Relaxed structures: Ta2Co

In Ta2Co, one Ta atom in 16 was replaced by Ti, Zr or Hf. All runs used one cell of 24 atoms, in which the atoms and the lattice relaxed.

Ta2Co (I4/mcm), relaxed in r2SCAN+SOC:
{"group": "I4/mcm", "cell": {"a": 6.077, "c": 4.964}, "sites": [["Co", "4a", 0, 0, 0.25], ["Ta", "8h", 0.1615, 0.3385, 0.5]]}

Ti substituting for Ta in Ta2Co (I4/mcm), 1 in 16, relaxed in r2SCAN:
{"group": "Imm2", "cell": {"a": 8.576, "b": 9.939, "c": 8.582}, "sites": [["Co", "8e", 0.2481, 0.1246, 0.7489], ["Co", "8e", 0.2497, 0.3753, 0.7506], ["Ta", "2a", 0, 0, 0.3406], ["Ta", "2b", 0, 0.5, 0.3378], ["Ta", "2b", 0, 0.5, 0.6612], ["Ta", "4c", 0.1613, 0.5, 0.0009], ["Ta", "4c", 0.1618, 0, 0], ["Ta", "4d", 0, 0.2483, 0.8381], ["Ta", "4d", 0, 0.2491, 0.1616], ["Ta", "8e", 0.1615, 0.2506, 0.4996], ["Ti", "2a", 0, 0, 0.663]]}

Ti substituting for Ta in Ta2Co (I4/mcm), 1 in 16, relaxed in PBEsol:
{"group": "Imm2", "cell": {"a": 8.546, "b": 9.847, "c": 8.555}, "sites": [["Co", "8e", 0.2481, 0.1245, 0.7489], ["Co", "8e", 0.2496, 0.3752, 0.7506], ["Ta", "2a", 0, 0, 0.3414], ["Ta", "2b", 0, 0.5, 0.3381], ["Ta", "2b", 0, 0.5, 0.6608], ["Ta", "4c", 0.1609, 0.5, 0.0008], ["Ta", "4c", 0.1613, 0, 0.0001], ["Ta", "4d", 0, 0.2483, 0.8385], ["Ta", "4d", 0, 0.2493, 0.1612], ["Ta", "8e", 0.1611, 0.2506, 0.4996], ["Ti", "2a", 0, 0, 0.6622]]}

Ti substituting for Ta in Ta2Co (I4/mcm), 1 in 16, relaxed in r2SCAN+SOC:
{"group": "Imm2", "cell": {"a": 8.578, "b": 9.936, "c": 8.574}, "sites": [["Co", "8e", 0.2482, 0.1247, 0.7511], ["Co", "8e", 0.2498, 0.3753, 0.7493], ["Ta", "2a", 0, 0, 0.1593], ["Ta", "2b", 0, 0.5, 0.1623], ["Ta", "2b", 0, 0.5, 0.8388], ["Ta", "4c", 0.1613, 0.5, 0.4991], ["Ta", "4c", 0.1618, 0, 0.4999], ["Ta", "4d", 0, 0.2483, 0.6622], ["Ta", "4d", 0, 0.2491, 0.3384], ["Ta", "8e", 0.1615, 0.2508, 0.0004], ["Ti", "2a", 0, 0, 0.837]]}

Ti substituting for Ta in Ta2Co (I4/mcm), 1 in 16, relaxed in HSE06:
{"group": "Imm2", "cell": {"a": 8.508, "b": 10.021, "c": 8.541}, "sites": [["Co", "8e", 0.2479, 0.1248, 0.7487], ["Co", "8e", 0.2499, 0.1246, 0.2507], ["Ta", "2a", 0, 0, 0.3403], ["Ta", "2b", 0, 0.5, 0.3375], ["Ta", "2b", 0, 0.5, 0.662], ["Ta", "4c", 0.1618, 0.5, 0.0015], ["Ta", "4c", 0.1623, 0, 0.9997], ["Ta", "4d", 0, 0.248, 0.8374], ["Ta", "4d", 0, 0.249, 0.1615], ["Ta", "8e", 0.1621, 0.2509, 0.4995], ["Ti", "2a", 0, 0, 0.664]]}

Zr substituting for Ta in Ta2Co (I4/mcm), 1 in 16, relaxed in r2SCAN:
{"group": "Imm2", "cell": {"a": 8.639, "b": 9.984, "c": 8.594}, "sites": [["Co", "8e", 0.2472, 0.3739, 0.2494], ["Co", "8e", 0.25, 0.1246, 0.2496], ["Ta", "2a", 0, 0, 0.1665], ["Ta", "2b", 0, 0.5, 0.1623], ["Ta", "2b", 0, 0.5, 0.8383], ["Ta", "4c", 0.1594, 0.5, 0.5], ["Ta", "4c", 0.1615, 0, 0.499], ["Ta", "4d", 0, 0.2499, 0.3393], ["Ta", "4d", 0, 0.2519, 0.66], ["Ta", "8e", 0.1626, 0.2522, 0.0002], ["Zr", "2a", 0, 0, 0.8395]]}

Zr substituting for Ta in Ta2Co (I4/mcm), 1 in 16, relaxed in PBEsol:
{"group": "Imm2", "cell": {"a": 8.6, "b": 9.892, "c": 8.57}, "sites": [["Co", "8e", 0.2474, 0.374, 0.2495], ["Co", "8e", 0.2498, 0.3753, 0.7497], ["Ta", "2a", 0, 0, 0.1658], ["Ta", "2b", 0, 0.5, 0.1616], ["Ta", "2b", 0, 0.5, 0.8385], ["Ta", "4c", 0.1593, 0.5, 0.5], ["Ta", "4c", 0.1612, 0, 0.4991], ["Ta", "4d", 0, 0.2501, 0.3393], ["Ta", "4d", 0, 0.2518, 0.6596], ["Ta", "8e", 0.1622, 0.252, 0.0004], ["Zr", "2a", 0, 0, 0.8398]]}

Zr substituting for Ta in Ta2Co (I4/mcm), 1 in 16, relaxed in r2SCAN+SOC:
{"group": "Imm2", "cell": {"a": 8.636, "b": 9.983, "c": 8.587}, "sites": [["Co", "8e", 0.2472, 0.3738, 0.2494], ["Co", "8e", 0.2499, 0.1246, 0.2495], ["Ta", "2a", 0, 0, 0.1668], ["Ta", "2b", 0, 0.5, 0.1624], ["Ta", "2b", 0, 0.5, 0.8382], ["Ta", "4c", 0.1594, 0.5, 0.5], ["Ta", "4c", 0.1616, 0, 0.499], ["Ta", "4d", 0, 0.25, 0.3392], ["Ta", "4d", 0, 0.2519, 0.6603], ["Ta", "8e", 0.1626, 0.2522, 0.0001], ["Zr", "2a", 0, 0, 0.8393]]}

Zr substituting for Ta in Ta2Co (I4/mcm), 1 in 16, relaxed in HSE06:
{"group": "Imm2", "cell": {"a": 8.603, "b": 10.072, "c": 8.514}, "sites": [["Co", "8e", 0.248, 0.374, 0.2493], ["Co", "8e", 0.2492, 0.1246, 0.2493], ["Ta", "2a", 0, 0, 0.1678], ["Ta", "2b", 0, 0.5, 0.1636], ["Ta", "2b", 0, 0.5, 0.8378], ["Ta", "4c", 0.1597, 0.5, 0.4997], ["Ta", "4c", 0.162, 0, 0.4993], ["Ta", "4d", 0, 0.2499, 0.3394], ["Ta", "4d", 0, 0.2521, 0.6609], ["Ta", "8e", 0.1632, 0.2522, 0.9997], ["Zr", "2a", 0, 0, 0.839]]}

Hf substituting for Ta in Ta2Co (I4/mcm), 1 in 16, relaxed in r2SCAN:
{"group": "Imm2", "cell": {"a": 8.625, "b": 9.975, "c": 8.6}, "sites": [["Co", "8e", 0.2477, 0.374, 0.2494], ["Co", "8e", 0.2499, 0.3754, 0.7498], ["Hf", "2a", 0, 0, 0.8387], ["Ta", "2a", 0, 0, 0.1667], ["Ta", "2b", 0, 0.5, 0.1621], ["Ta", "2b", 0, 0.5, 0.8385], ["Ta", "4c", 0.1603, 0.5, 0.4996], ["Ta", "4c", 0.1616, 0, 0.4998], ["Ta", "4d", 0, 0.2501, 0.3394], ["Ta", "4d", 0, 0.2517, 0.6602], ["Ta", "8e", 0.1622, 0.2514, 0.9999]]}

Hf substituting for Ta in Ta2Co (I4/mcm), 1 in 16, relaxed in PBEsol:
{"group": "Imm2", "cell": {"a": 8.589, "b": 9.886, "c": 8.573}, "sites": [["Co", "8e", 0.2478, 0.3741, 0.2494], ["Co", "8e", 0.2497, 0.3753, 0.7499], ["Hf", "2a", 0, 0, 0.8391], ["Ta", "2a", 0, 0, 0.1661], ["Ta", "2b", 0, 0.5, 0.1614], ["Ta", "2b", 0, 0.5, 0.8387], ["Ta", "4c", 0.16, 0.5, 0.4997], ["Ta", "4c", 0.1613, 0, 0.4997], ["Ta", "4d", 0, 0.2503, 0.3394], ["Ta", "4d", 0, 0.2517, 0.6598], ["Ta", "8e", 0.1618, 0.2513, 0.0001]]}

Hf substituting for Ta in Ta2Co (I4/mcm), 1 in 16, relaxed in r2SCAN+SOC:
{"group": "Imm2", "cell": {"a": 8.619, "b": 9.973, "c": 8.595}, "sites": [["Co", "8e", 0.2478, 0.374, 0.2494], ["Co", "8e", 0.2499, 0.3754, 0.7497], ["Hf", "2a", 0, 0, 0.8385], ["Ta", "2a", 0, 0, 0.1668], ["Ta", "2b", 0, 0.5, 0.1622], ["Ta", "2b", 0, 0.5, 0.8384], ["Ta", "4c", 0.1603, 0.5, 0.4996], ["Ta", "4c", 0.1617, 0, 0.4997], ["Ta", "4d", 0, 0.2501, 0.3392], ["Ta", "4d", 0, 0.2517, 0.6604], ["Ta", "8e", 0.1622, 0.2514, 0.9999]]}

Hf substituting for Ta in Ta2Co (I4/mcm), 1 in 16, relaxed in HSE06:
{"group": "Imm2", "cell": {"a": 8.588, "b": 10.066, "c": 8.525}, "sites": [["Co", "8e", 0.2481, 0.374, 0.2492], ["Co", "8e", 0.2494, 0.1245, 0.2495], ["Hf", "2a", 0, 0, 0.8383], ["Ta", "2a", 0, 0, 0.1684], ["Ta", "2b", 0, 0.5, 0.1632], ["Ta", "2b", 0, 0.5, 0.8378], ["Ta", "4c", 0.1604, 0.5, 0.4993], ["Ta", "4c", 0.1622, 0, 0.5002], ["Ta", "4d", 0, 0.25, 0.3396], ["Ta", "4d", 0, 0.2519, 0.6609], ["Ta", "8e", 0.1629, 0.2516, 0.9994]]}
